Computed properties of MnAgGa2Te4 (I-42m)

This crystal was built from MnAgIn2Te4 (I-42m) by replacing In by Ga.

The geometry is from PBEsol (420 eV cutoff) under symmetry constraints. Values from the hybrid HSE06 and the machine-learned potential PET-OMat-S follow a separate relaxation.

Computing times, on virtual CPUs of a shared AMD EPYC server
Method | k-points | One run
PBEsol | 8×8×8 | 3.4 min on 1 CPU
r2SCAN | 8×8×8 | 2 min on 2 CPUs
HSE06 | 7×7×7 | 4.5 min on 16 CPUs
PET-OMat-S | n/a | under 1 s on 1 CPU
PBEsol+DMFT (w2dynamics) | 6×6×6 | not given
One run is the wall time to compute the 8-atom cell from scratch, at fixed geometry with those k-points, plus any analysis of its bands, orbitals and charges, which differs between methods. DMFT's k-points and times are for primitive cells, which can have fewer atoms, and one run covers its bands and all the iterations of its loop.

The formation energy's elemental references include antiferromagnetic fcc Mn. HSE06 tends to make a metal's bands too wide and its moments too large, so a GGA is often nearer to measurement. Bulk MnAgGa2Te4 was computed with parallel spins. At its relaxed geometry under PBEsol, the lower of two antiparallel starts ends about 55 meV per magnetic atom higher, and no other order was tried.

data_MnAgGa2Te4
_symmetry_space_group_name_H-M 'I-42m'
_symmetry_Int_Tables_number 121
_cell_length_a 6.255
_cell_length_b 6.255
_cell_length_c 12.222
_cell_angle_alpha 90
_cell_angle_beta 90
_cell_angle_gamma 90
loop_
_atom_site_label
_atom_site_fract_x
_atom_site_fract_y
_atom_site_fract_z
Mn1 0 0 0.5
Ag1 0 0 0
Ga1 0 0.5 0.25
Te1 0.2574 0.2574 0.1232

Formation energy (eV/atom): PBEsol gives −0.113, HSE06 gives −0.388, PET-OMat-S gives −0.216
Spin moment per atom (μB): PBEsol gives 0.52, HSE06 gives 0.57
Volume per atom (Å³): PBEsol gives 29.89, HSE06 gives 31.96, PET-OMat-S gives 31.82
Bulk modulus (GPa): PBEsol gives 41, PET-OMat-S gives 35

It has no band gap in PBEsol, and the states at the Fermi level are mainly Mn d, Te p and Ga s. It has none in HSE06 either. Dynamical mean-field theory (PBEsol+DMFT in w2dynamics; U = 6 eV and J = 0.76 eV on Mn d; a static U of 2 eV on Te p) describes the paramagnet at 600 K. Such results depend on U and J, and some true Mott insulators stay metals. The paramagnet is a metal whose carriers scatter strongly off the large moments of Mn, so no mass enhancement is given. It has unscreened d moments of up to 3.9 μB.

At 0 K, PBEsol finds no imaginary vibration at the zone centre, though r2SCAN in a DFT program finds almost no stiffness against one strain.